Monoclinic Ca3PtCu from first principles

This crystal was modelled from Ca3PdCu (P21/m) by replacing Pd by Pt.

How was it computed?
VASP relaxed the cell in r2SCAN, with PBE PAW potentials (Ca_sv, Cu, Pt), a 500 eV cutoff, Gaussian smearing of 0.1 eV. A copy was also relaxed with PBEsol (VASP) and the machine-learned potential PET-OMAD-S.

Computing times, on virtual CPUs of a shared Intel Xeon server
Method | k-points | One run
r2SCAN (VASP) | 5×8×4 | not given
r2SCAN (GPAW) | 5×8×4 | 11 min on 8 CPUs
PBEsol (VASP) | 5×8×4 | not given
v2-sregTM (VASP) | 5×8×4 | not given
PET-OMAD-S | n/a | under 1 s on 1 CPU
One run is the wall time to compute the 10-atom cell from scratch, at fixed geometry with those k-points, plus any analysis of its bands, orbitals and charges, which differs between methods.

The density of states is a broadened average over interpolated bands, and can be 20% or more from the value at the Fermi level itself.

Where are the atoms?
The crystal is monoclinic (P21/m). Its primitive cell in extended XYZ format, in Å:
10
Lattice="7.845 0 -0.075 0 4.2452 0 -2.9411 0 7.6281" pbc="T T T"
Ca 0.07 3.184 1.689
Ca 4.834 1.061 5.864
Ca -0.242 3.184 7.047
Ca 5.145 1.061 0.506
Ca 3.723 3.184 3.063
Ca 1.181 1.061 4.49
Cu -1.32 3.184 4.302
Cu 6.224 1.061 3.251
Pt 2.678 3.184 6.112
Pt 2.226 1.061 1.441

What is known of its stability?
At 0 K, PET-OMAD-S finds no imaginary vibration in a supercell of 20 atoms.

What does the calculation predict?
Property | Method and value
Formation energy (eV/atom) | r2SCAN gives −0.520, PBEsol gives −0.462, PET-OMAD-S gives −0.457
Volume per atom (Å³) | r2SCAN gives 25.31, PBEsol gives 24.45, PET-OMAD-S gives 24.45
Bulk modulus (GPa) | PET-OMAD-S gives 41
Density of states at E_F (states/eV per atom) | r2SCAN gives 0.41, PBEsol gives 0.43

It has no band gap in r2SCAN.